Relaxed structures: PbZnS2

In PbZnS2, every Zn atom was replaced by Mg, Cd or Hg. Each began in the structure of PbZnS2, and the atoms and the lattice relaxed within its symmetry.

PbMgS2 (I-42d), unstable to distortion according to a learned potential, relaxed in PBEsol (VASP):
{"group": "I-42d", "cell": {"a": 6.215, "c": 11.563}, "sites": [["Mg", "4a", 0, 0, 0], ["Pb", "4b", 0, 0, 0.5], ["S", "8d", 0.1975, 0.75, 0.125]]}

PbCdS2 (I-42d), unstable to distortion according to a learned potential, relaxed in r2SCAN (VASP):
{"group": "I-42d", "cell": {"a": 6.96, "c": 8.979}, "sites": [["Cd", "4a", 0, 0, 0], ["Pb", "4b", 0, 0, 0.5], ["S", "8d", 0.2143, 0.75, 0.125]]}

PbCdS2 (I-42d), unstable to distortion according to a learned potential, relaxed in PBEsol (VASP):
{"group": "I-42d", "cell": {"a": 6.963, "c": 8.481}, "sites": [["Cd", "4a", 0, 0, 0], ["Pb", "4b", 0, 0, 0.5], ["S", "8d", 0.2146, 0.75, 0.125]]}

PbHgS2 (I-42d), unstable to distortion according to a learned potential, relaxed in PBEsol (VASP):
{"group": "I-42d", "cell": {"a": 7.032, "c": 8.283}, "sites": [["Hg", "4a", 0, 0, 0], ["Pb", "4b", 0, 0, 0.5], ["S", "8d", 0.218, 0.75, 0.125]]}

PbCdS2 (I-42d), held on the lattice of PbZnS2, relaxed in r2SCAN (VASP):
{"group": "I-42d", "cell": {"a": 6.721, "c": 8.379}, "sites": [["Cd", "4a", 0, 0, 0], ["Pb", "4b", 0, 0, 0.5], ["S", "8d", 0.2164, 0.75, 0.125]]}

PbCdS2 (I-42d), held on the lattice of PbZnS2, relaxed in PBEsol (VASP):
{"group": "I-42d", "cell": {"a": 6.735, "c": 7.94}, "sites": [["Cd", "4a", 0, 0, 0], ["Pb", "4b", 0, 0, 0.5], ["S", "8d", 0.217, 0.75, 0.125]]}

PbCdS2 (I-42d), held on the lattice of PbZnS2, relaxed in HSE06 (VASP):
{"group": "I-42d", "cell": {"a": 6.635, "c": 8.93}, "sites": [["Cd", "4a", 0, 0, 0], ["Pb", "4b", 0, 0, 0.5], ["S", "8d", 0.2159, 0.75, 0.125]]}
